Relaxed structures: Ta2NbAl9

One point defect at a time was put into Ta2NbAl9: Ta vacancy; N interstitial. The perfect cell has 36 atoms. Its lattice was held, and the atoms relaxed.

A neutral Ta vacancy in Ta2NbAl9 (C2/m), 36-atom cell, relaxed in LDA (VASP):
35
Lattice="4.6459 5.7023 -0.0102 -4.6459 5.7023 0.0102 -4.604 0 10.417" pbc="T T T"
Nb -4.646 5.702 0.015
Al -1.926 1.905 0.868
Al -1.923 5.702 0.869
Al -1.926 9.5 0.868
Al 0.782 1.912 1.727
Al 0.781 5.702 1.728
Al 0.782 9.493 1.727
Al -1.161 3.796 2.614
Al 3.481 5.702 2.608
Al -1.161 7.609 2.614
Ta -3.096 1.907 3.492
Ta 1.55 3.795 3.482
Ta -3.085 5.702 3.474
Al -0.375 1.905 4.327
Al -0.368 5.702 4.318
Al -0.375 9.499 4.327
Al 2.304 5.702 5.208
Al -2.275 3.892 5.292
Al -2.275 7.513 5.292
Al -4.215 1.916 6.057
Al -4.25 5.702 6.061
Al -4.215 9.489 6.057
Ta -6.162 3.801 6.952
Ta -6.162 7.604 6.952
Al -3.47 3.785 7.833
Al -8.079 5.702 7.837
Al -3.47 7.619 7.833
Al -0.767 3.897 8.592
Al -0.767 7.508 8.592
Al -5.348 5.702 8.682
Al -7.311 3.799 9.561
Al -2.674 5.702 9.56
Al -7.311 7.606 9.561
Nb -4.595 3.794 10.399
Nb -4.595 7.61 10.399

A neutral N interstitial in Ta2NbAl9 (C2/m), 36-atom cell, relaxed in LDA (VASP):
37
Lattice="4.6459 5.7023 -0.0102 -4.6459 5.7023 0.0102 -4.604 0 10.417" pbc="T T T"
Nb -0.025 0.034 0
Nb -0.025 7.57 0
N -1.842 3.802 0.825
Al -1.971 5.747 0.893
Al 2.675 7.558 0.883
Al -1.921 9.504 0.882
Al -3.746 3.802 1.686
Al 0.793 5.705 1.735
Al -3.853 7.6 1.745
Al -5.789 5.694 2.628
Al -1.143 7.611 2.618
Al -1.183 3.802 2.669
Ta 1.532 3.802 3.465
Ta -3.106 5.715 3.505
Ta 1.54 7.59 3.495
Al -0.382 1.891 4.342
Al -0.382 5.712 4.342
Al -0.379 9.504 4.334
Al -2.335 3.802 5.23
Al 2.333 5.694 5.203
Al -2.313 7.611 5.214
Al 0.392 3.802 6.079
Al -4.24 5.701 6.081
Al 0.406 7.604 6.071
Ta -1.515 5.707 6.933
Ta -6.161 7.598 6.943
Ta -1.533 9.504 6.956
Al -3.45 0.008 7.808
Al -3.443 3.802 7.807
Al -3.45 7.595 7.808
Al -5.364 1.896 8.666
Al -0.776 3.802 8.695
Al -5.364 5.707 8.666
Al -2.661 5.703 9.525
Al -7.307 7.603 9.535
Al -2.73 9.504 9.512
Nb -4.493 3.802 10.367
